Tetragonal HgP2 from first principles

This crystal was built from CdP2 (I4122) by replacing Cd by Hg.

r2SCAN: meta-GGA DFT (VASP), gave the structure
PBEsol: plane-wave DFT (Quantum ESPRESSO), relaxed for itself
PET-OMAD-S: machine-learned potential, relaxed for itself

Computing times, on virtual CPUs of a shared Intel Xeon server
Method | k-points | One run
r2SCAN (VASP) | 9×9×9 | not given
PBEsol (Quantum ESPRESSO) | 9×9×9 | 2 min on 4 CPUs
HSE06 (VASP) | 8×8×8 | not given
PET-OMAD-S | n/a | under 1 s on 1 CPU
One run is the wall time to compute the 6-atom cell from scratch, at fixed geometry with those k-points, plus any analysis of its bands, orbitals and charges, which differs between methods. HSE06 (VASP) takes its exact exchange from every second k-point along each axis.

A machine-learned potential finds that this structure, once disturbed, distorts and gains at least 16 meV per atom. The formation energy's elemental references include orthorhombic P. The density of states is a broadened average over interpolated bands, and can be 20% or more from the value at the Fermi level itself.

The crystal is tetragonal, I4122 (No. 98), with a = 7.735 Å, c = 4.538 Å. Its sites are P 8f (1/4, 0.078, 0.375); Hg 4a (0, 0, 0).

Property | r2SCAN | PBEsol | PET-OMAD-S
Formation energy (eV/atom) | 0.027 | 0.014 | 0.016
Volume per atom (Å³) | 22.63 | 21.85 | 21.92
Bulk modulus (GPa) | n/a | n/a | 48
Density of states at E_F (states/eV per atom) | 0.06 | 0.08 | n/a
Shear modulus (GPa) | n/a | n/a | 24
Highest phonon at Γ (cm⁻¹) | n/a | 450 | 451

It has no band gap in r2SCAN. It has none in HSE06 either.

At 0 K, PBEsol finds almost no stiffness against one strain, though PBEsol in the program VASP finds no imaginary vibration at the zone centre. In r2SCAN it is unstable against its elements.